Relaxed structures: HfZrWMo3

In HfZrWMo3, one Mo atom in 12 was replaced by Fe, Ta or Re. All runs used one cell of 24 atoms, in which the atoms and the lattice relaxed.

Fe substituting for Mo in HfZrWMo3 (R3m), 1 in 12, spin-polarized, relaxed in PBEsol:
24
Lattice="0 6.1018 4.3524 -5.2886 -3.0394 4.3363 5.2886 -3.0394 4.3363" pbc="T T T"
Zr 0 0.012 3.265
W -2.633 -1.517 3.796
W 2.633 -1.517 3.796
W 0 3.023 3.844
Hf -2.638 1.531 4.35
Hf 2.638 1.531 4.35
Hf 0 6.086 4.358
Mo -2.645 -3.037 5.964
Mo 2.645 -3.037 5.964
Mo -3.961 -0.747 5.98
Mo -1.302 -0.716 5.964
Mo 1.302 -0.716 5.964
Mo 3.961 -0.747 5.98
Fe 0 1.535 5.972
Mo -1.303 3.783 5.98
Mo 1.303 3.783 5.98
Zr 0 -3.02 7.587
Zr -2.634 1.537 7.592
Zr 2.634 1.537 7.592
W 0 0.045 8.102
Hf 0 3.059 8.684
Mo 0 -1.506 10.309
Mo -1.328 0.776 10.301
Mo 1.328 0.776 10.301

Ta substituting for Mo in HfZrWMo3 (R3m), 1 in 12, relaxed in PBEsol:
24
Lattice="0 6.1507 4.3551 -5.303 -3.0915 4.3778 5.303 -3.0915 4.3778" pbc="T T T"
Zr 0 -0.008 3.275
W -2.652 -1.55 3.828
W 2.652 -1.55 3.828
W 0 3.094 3.8
Hf 0 -3.092 4.382
Mo -2.652 -3.096 6.017
Mo 2.652 -3.096 6.017
Mo -3.978 -0.786 6.008
Mo -1.33 -0.808 6.017
Mo 1.33 -0.808 6.017
Mo 3.978 -0.786 6.008
Ta 0 1.526 6.005
Mo -1.33 3.86 5.993
Mo 1.33 3.86 5.993
Zr -2.654 1.522 7.645
Zr 2.654 1.522 7.645
Zr 0 -3.112 7.659
W 0 -0.042 8.211
Hf -2.648 -1.563 8.743
Hf 2.648 -1.563 8.743
Hf 0 -6.169 8.751
Mo 0 -1.566 10.383
Mo -1.326 0.745 10.38
Mo 1.326 0.745 10.38

Re substituting for Mo in HfZrWMo3 (R3m), 1 in 12, relaxed in PBEsol:
24
Lattice="0 6.1281 4.3622 -5.304 -3.0609 4.3577 5.304 -3.0609 4.3577" pbc="T T T"
Zr 0 0.006 3.278
W -2.652 -1.53 3.814
W 2.652 -1.53 3.814
W 0 3.06 3.822
Hf -2.642 1.534 4.368
Hf 2.642 1.534 4.368
Hf 0 6.124 4.365
Mo -2.652 -3.06 5.992
Mo 2.652 -3.06 5.992
Mo -3.979 -0.762 5.995
Mo -1.327 -0.762 5.991
Mo 1.327 -0.762 5.991
Mo 3.979 -0.762 5.995
Re 0 1.534 5.994
Mo -1.328 3.83 5.998
Mo 1.328 3.83 5.998
Zr 0 -3.055 7.624
Zr -2.643 1.535 7.622
Zr 2.643 1.535 7.622
W 0 0.009 8.167
Hf 0 3.063 8.711
Mo 0 -1.527 10.352
Mo -1.325 0.77 10.352
Mo 1.325 0.77 10.352
